Relaxed structures: Sn3Ge3S2Te4

In Sn3Ge3S2Te4, every Ge atom was replaced by Cd, Hg or Pb. Each began in the structure of Sn3Ge3S2Te4, and the atoms and the lattice relaxed within its symmetry.

Sn3Cd3S2Te4 (Pm), held on the lattice of Sn3Ge3S2Te4, relaxed in PBEsol (VASP):
{"group": "Pm", "cell": {"a": 7.399, "b": 4.178, "c": 10.372, "beta": 90.59}, "sites": [["Cd", "1b", 0.211, 0.5, 0.32], ["Cd", "1b", 0.52, 0.5, 0.9946], ["Cd", "1b", 0.8316, 0.5, 0.6447], ["S", "1a", 0.3342, 0, 0.1807], ["S", "1b", 0.4994, 0.5, 0.4979], ["Sn", "1a", 0.0326, 0, 0.0101], ["Sn", "1a", 0.3617, 0, 0.6484], ["Sn", "1a", 0.6402, 0, 0.3385], ["Te", "1a", 0.013, 0, 0.4883], ["Te", "1a", 0.7027, 0, 0.8247], ["Te", "1b", 0.2, 0.5, 0.838], ["Te", "1b", 0.8216, 0.5, 0.1721]]}
